Trigonal HfTa2N3 from first principles

HfTa2N3 was built from TiNb2N3 (P-3m1; itself made from NbN by substitution) by replacing Ti by Hf, then replacing Nb by Ta.

Method
GPAW relaxed the cell in PBEsol, with GPAW's PBE PAW data sets, plane waves to 850 eV, Gaussian smearing of 0.1 eV. A copy was also relaxed with the machine-learned potential PET-MAD-S 1.6.

Computing times, on virtual CPUs of a shared server
Method | k-points | One run
PBEsol (GPAW) | 14×14×5 | 4.4 min on 2 CPUs
r2SCAN (VASP) | 14×14×5 | not given
PET-MAD-S 1.6 | n/a | under 1 s on 1 CPU
One run is the wall time to compute the 6-atom cell from scratch, at fixed geometry with those k-points, plus any analysis of its bands, orbitals and charges, which differs between methods.

A machine-learned potential finds that this structure, once disturbed, distorts and gains at least 40 meV per atom. The density of states is a broadened average over interpolated bands, and can be 20% or more from the value at the Fermi level itself.

Structure
data_HfTa2N3
_symmetry_space_group_name_H-M 'P-3m1'
_symmetry_Int_Tables_number 164
_cell_length_a 3.119
_cell_length_b 3.119
_cell_length_c 7.677
_cell_angle_alpha 90
_cell_angle_beta 90
_cell_angle_gamma 120
loop_
_atom_site_label
_atom_site_fract_x
_atom_site_fract_y
_atom_site_fract_z
N1 0.6667 0.3333 0.1722
N2 0 0 0.5
Hf1 0 0 0
Ta1 0.3333 0.6667 0.3356

Properties
Formation energy (eV/atom): PBEsol gives −1.337, PET-MAD-S 1.6 gives −1.315
Volume per atom (Å³): PBEsol gives 10.78, PET-MAD-S 1.6 gives 10.99
Bulk modulus (GPa): PET-MAD-S 1.6 gives 254
Density of states at E_F (states/eV per atom): PBEsol gives 0.37

It has no band gap in PBEsol, and the states at the Fermi level are mainly Ta d.

Stability
At 0 K, PET-MAD-S 1.6 finds it unstable, with imaginary vibration in a supercell of 24 atoms (down to 195i cm⁻¹).